Relaxed structures: Co2Pt3Si10

Hydrostatic pressure was applied to Co2Pt3Si10. The atoms and the lattice relaxed at each pressure.

Co2Pt3Si10 (I4/mmm), at 1.5 GPa, relaxed in r2SCAN (VASP):
{"group": "I4/mmm", "cell": {"a": 3.848, "c": 29.006}, "sites": [["Co", "4e", 0, 0, 0.0985], ["Pt", "2b", 0, 0, 0.5], ["Pt", "4e", 0, 0, 0.3036], ["Si", "4d", 0, 0.5, 0.25], ["Si", "8g", 0, 0.5, 0.0538], ["Si", "8g", 0, 0.5, 0.1424]]}

Co2Pt3Si10 (I4/mmm), at 1.5 GPa, relaxed in PBEsol (VASP):
{"group": "I4/mmm", "cell": {"a": 3.848, "c": 28.973}, "sites": [["Co", "4e", 0, 0, 0.0986], ["Pt", "2b", 0, 0, 0.5], ["Pt", "4e", 0, 0, 0.3035], ["Si", "4d", 0, 0.5, 0.25], ["Si", "8g", 0, 0.5, 0.0537], ["Si", "8g", 0, 0.5, 0.1426]]}

Co2Pt3Si10 (I4/mmm), at 3 GPa, relaxed in r2SCAN (VASP):
{"group": "I4/mmm", "cell": {"a": 3.836, "c": 28.956}, "sites": [["Co", "4e", 0, 0, 0.0985], ["Pt", "2b", 0, 0, 0.5], ["Pt", "4e", 0, 0, 0.3036], ["Si", "4d", 0, 0.5, 0.25], ["Si", "8g", 0, 0.5, 0.0538], ["Si", "8g", 0, 0.5, 0.1424]]}

Co2Pt3Si10 (I4/mmm), at 3 GPa, relaxed in PBEsol (VASP):
{"group": "I4/mmm", "cell": {"a": 3.836, "c": 28.924}, "sites": [["Co", "4e", 0, 0, 0.0986], ["Pt", "2b", 0, 0, 0.5], ["Pt", "4e", 0, 0, 0.3035], ["Si", "4d", 0, 0.5, 0.25], ["Si", "8g", 0, 0.5, 0.0537], ["Si", "8g", 0, 0.5, 0.1426]]}

Co2Pt3Si10 (I4/mmm), at 4.5 GPa, relaxed in r2SCAN (VASP):
{"group": "I4/mmm", "cell": {"a": 3.825, "c": 28.909}, "sites": [["Co", "4e", 0, 0, 0.0985], ["Pt", "2b", 0, 0, 0.5], ["Pt", "4e", 0, 0, 0.3036], ["Si", "4d", 0, 0.5, 0.25], ["Si", "8g", 0, 0.5, 0.0538], ["Si", "8g", 0, 0.5, 0.1424]]}

Co2Pt3Si10 (I4/mmm), at 4.5 GPa, relaxed in PBEsol (VASP):
{"group": "I4/mmm", "cell": {"a": 3.824, "c": 28.877}, "sites": [["Co", "4e", 0, 0, 0.0986], ["Pt", "2b", 0, 0, 0.5], ["Pt", "4e", 0, 0, 0.3035], ["Si", "4d", 0, 0.5, 0.25], ["Si", "8g", 0, 0.5, 0.0537], ["Si", "8g", 0, 0.5, 0.1425]]}

Co2Pt3Si10 (I4/mmm), at 6 GPa, relaxed in r2SCAN (VASP):
{"group": "I4/mmm", "cell": {"a": 3.813, "c": 28.866}, "sites": [["Co", "4e", 0, 0, 0.0985], ["Pt", "2b", 0, 0, 0.5], ["Pt", "4e", 0, 0, 0.3036], ["Si", "4d", 0, 0.5, 0.25], ["Si", "8g", 0, 0.5, 0.0538], ["Si", "8g", 0, 0.5, 0.1423]]}

Co2Pt3Si10 (I4/mmm), at 6 GPa, relaxed in PBEsol (VASP):
{"group": "I4/mmm", "cell": {"a": 3.812, "c": 28.831}, "sites": [["Co", "4e", 0, 0, 0.0986], ["Pt", "2b", 0, 0, 0.5], ["Pt", "4e", 0, 0, 0.3036], ["Si", "4d", 0, 0.5, 0.25], ["Si", "8g", 0, 0.5, 0.0538], ["Si", "8g", 0, 0.5, 0.1425]]}
